Relaxed structures: Hf2Zr4CB5

A uniaxial stress strained Hf2Zr4CB5 along [0001]. Positive strain is tensile. The atoms and the rest of the lattice relaxed, so that the only stress is the imposed one.

Hf2Zr4CB5 (P3m1), -1% uniaxial strain along [0001], relaxed in PBEsol (GPAW):
{"group": "P3m1", "cell": {"a": 3.391, "c": 16.642}, "sites": [["B", "1a", 0, 0, 0.8326], ["B", "1b", "1/3", "2/3", 0.0026], ["B", "1b", "1/3", "2/3", 0.4991], ["B", "1c", "2/3", "1/3", 0.1696], ["B", "1c", "2/3", "1/3", 0.6633], ["C", "1a", 0, 0, 0.3328], ["Hf", "1a", 0, 0, 0.5802], ["Hf", "1b", "1/3", "2/3", 0.257], ["Zr", "1a", 0, 0, 0.0875], ["Zr", "1b", "1/3", "2/3", 0.7477], ["Zr", "1c", "2/3", "1/3", 0.4104], ["Zr", "1c", "2/3", "1/3", 0.9173]]}

Hf2Zr4CB5 (P3m1), -2% uniaxial strain along [0001], relaxed in PBEsol (GPAW):
{"group": "P3m1", "cell": {"a": 3.403, "c": 16.474}, "sites": [["B", "1a", 0, 0, 0.8326], ["B", "1b", "1/3", "2/3", 0.0025], ["B", "1b", "1/3", "2/3", 0.4994], ["B", "1c", "2/3", "1/3", 0.1694], ["B", "1c", "2/3", "1/3", 0.6633], ["C", "1a", 0, 0, 0.3328], ["Hf", "1a", 0, 0, 0.5802], ["Hf", "1b", "1/3", "2/3", 0.2568], ["Zr", "1a", 0, 0, 0.0874], ["Zr", "1b", "1/3", "2/3", 0.7478], ["Zr", "1c", "2/3", "1/3", 0.4107], ["Zr", "1c", "2/3", "1/3", 0.9172]]}

Hf2Zr4CB5 (P3m1), -3% uniaxial strain along [0001], relaxed in PBEsol (GPAW):
{"group": "P3m1", "cell": {"a": 3.415, "c": 16.306}, "sites": [["B", "1a", 0, 0, 0.8326], ["B", "1b", "1/3", "2/3", 0.0024], ["B", "1b", "1/3", "2/3", 0.4996], ["B", "1c", "2/3", "1/3", 0.1692], ["B", "1c", "2/3", "1/3", 0.6634], ["C", "1a", 0, 0, 0.3328], ["Hf", "1a", 0, 0, 0.5803], ["Hf", "1b", "1/3", "2/3", 0.2566], ["Zr", "1a", 0, 0, 0.0873], ["Zr", "1b", "1/3", "2/3", 0.7479], ["Zr", "1c", "2/3", "1/3", 0.4109], ["Zr", "1c", "2/3", "1/3", 0.917]]}

Hf2Zr4CB5 (P3m1), -3% uniaxial strain along [0001], other dimensions held, relaxed in PBEsol (GPAW):
{"group": "P3m1", "cell": {"a": 3.38, "c": 16.306}, "sites": [["B", "1a", 0, 0, 0.8326], ["B", "1b", "1/3", "2/3", 0.0024], ["B", "1b", "1/3", "2/3", 0.4995], ["B", "1c", "2/3", "1/3", 0.1692], ["B", "1c", "2/3", "1/3", 0.6635], ["C", "1a", 0, 0, 0.3328], ["Hf", "1a", 0, 0, 0.5803], ["Hf", "1b", "1/3", "2/3", 0.2566], ["Zr", "1a", 0, 0, 0.0873], ["Zr", "1b", "1/3", "2/3", 0.7479], ["Zr", "1c", "2/3", "1/3", 0.4109], ["Zr", "1c", "2/3", "1/3", 0.9171]]}
